Relaxed structures: ScFe2

The amount of Cu in ScFe2 was varied, by putting it in place of one Fe atom (site 1 of 2) in cells of 36 and 12 atoms. In each cell the atoms and the lattice relaxed.

Cu substituting for Fe (site 1 of 2) in ScFe2 (P63/mmc), 4.17% Cu, spin-polarized, relaxed in PBEsol (VASP):
{"group": "P-31m", "cell": {"a": 8.345, "c": 7.963}, "sites": [["Cu", "1a", 0, 0, 0], ["Fe", "1b", 0, 0, 0.5], ["Fe", "2c", "1/3", "2/3", 0], ["Fe", "2d", "1/3", "2/3", 0.5], ["Fe", "6k", 0, 0.1693, 0.7447], ["Fe", "12l", 0.1653, 0.4985, 0.7497], ["Sc", "6k", 0, 0.3343, 0.4366], ["Sc", "6k", 0, 0.3345, 0.0637]]}

Cu substituting for Fe (site 1 of 2) in ScFe2 (P63/mmc), 12.5% Cu, spin-polarized, relaxed in PBEsol (VASP):
{"group": "P-3m1", "cell": {"a": 4.82, "c": 8.025}, "sites": [["Cu", "1a", 0, 0, 0], ["Fe", "1b", 0, 0, 0.5], ["Fe", "6i", 0.1698, 0.3396, 0.7452], ["Sc", "2d", "1/3", "2/3", 0.0665], ["Sc", "2d", "1/3", "2/3", 0.4359]]}
